Relaxed structures: Ti2PdZn

Films of Ti2PdZn with (100) faces were cut to different thicknesses. Each has the bulk's composition, and bare surfaces. Indices refer to the conventional cell of the ordered crystal (I4/mmm). On the tetragonal axes of the simpler crystal in which Zn and Pd aren't told apart, (100) is of the type {110}. The in-plane lattice was held at the bulk's, and all atoms relaxed.

The (100) surface of Ti2PdZn (I4/mmm), 3.8 Å film, relaxed in r2SCAN (VASP):
8
Lattice="8.0503 0 0 0 3.8956 0 0 0 14.919" pbc="T T F"
Zn 0 1.948 6.308
Ti 2.162 0 6.494
Ti 5.888 0 6.494
Pd 4.025 1.948 6.955
Pd 0 0 7.964
Ti 1.863 1.948 8.425
Ti 6.187 1.948 8.425
Zn 4.025 0 8.611

The (100) surface of Ti2PdZn (I4/mmm), 3.8 Å film, relaxed in PBEsol (VASP):
8
Lattice="8.0582 0 0 0 3.8374 0 0 0 14.919" pbc="T T F"
Zn 0 1.919 6.308
Ti 2.156 0 6.509
Ti 5.902 0 6.509
Pd 4.029 1.919 6.949
Pd 0 0 7.97
Ti 1.873 1.919 8.41
Ti 6.185 1.919 8.41
Zn 4.029 0 8.611

The (100) surface of Ti2PdZn (I4/mmm), 5.8 Å film, relaxed in r2SCAN (VASP):
12
Lattice="8.0503 0 0 0 3.8956 0 0 0 16.8381" pbc="T T F"
Ti 2.072 0 6.499
Ti 5.978 0 6.499
Zn 0 1.948 6.555
Pd 4.025 1.948 6.595
Pd 0 0 8.419
Zn 4.025 0 8.419
Ti 2.064 1.948 8.419
Ti 5.987 1.948 8.419
Pd 4.025 1.948 10.243
Ti 2.072 0 10.339
Ti 5.978 0 10.339
Zn 0 1.948 10.283

The (100) surface of Ti2PdZn (I4/mmm), 5.8 Å film, relaxed in PBEsol (VASP):
12
Lattice="8.0582 0 0 0 3.8374 0 0 0 16.8381" pbc="T T F"
Ti 2.071 0 6.543
Ti 5.987 0 6.543
Zn 0 1.919 6.563
Pd 4.029 1.919 6.602
Pd 0 0 8.419
Zn 4.029 0 8.419
Ti 2.062 1.919 8.419
Ti 5.996 1.919 8.419
Pd 4.029 1.919 10.236
Ti 2.071 0 10.295
Ti 5.987 0 10.295
Zn 0 1.919 10.275

The (100) surface of Ti2PdZn (I4/mmm), 7.7 Å film, relaxed in r2SCAN (VASP):
16
Lattice="8.0503 0 0 0 3.8956 0 0 0 18.7571" pbc="T T F"
Ti 2.168 0 6.417
Ti 5.882 0 6.417
Zn 0 1.948 6.508
Pd 4.025 1.948 6.649
Pd 0 0 8.363
Ti 2.014 1.948 8.399
Ti 6.036 1.948 8.399
Zn 4.025 0 8.473
Zn 0 1.948 10.284
Ti 2.011 0 10.358
Ti 6.04 0 10.358
Pd 4.025 1.948 10.395
Pd 0 0 12.108
Zn 4.025 0 12.249
Ti 1.857 1.948 12.34
Ti 6.193 1.948 12.34

The (100) surface of Ti2PdZn (I4/mmm), 7.7 Å film, relaxed in PBEsol (VASP):
16
Lattice="8.0582 0 0 0 3.8374 0 0 0 18.7571" pbc="T T F"
Ti 2.16 0 6.471
Ti 5.898 0 6.471
Zn 0 1.919 6.543
Pd 4.029 1.919 6.654
Pd 0 0 8.374
Ti 2.03 1.919 8.421
Ti 6.028 1.919 8.421
Zn 4.029 0 8.482
Ti 1.999 0 10.337
Ti 6.059 0 10.337
Zn 0 1.919 10.275
Pd 4.029 1.919 10.383
Pd 0 0 12.103
Zn 4.029 0 12.215
Ti 1.869 1.919 12.286
Ti 6.189 1.919 12.286
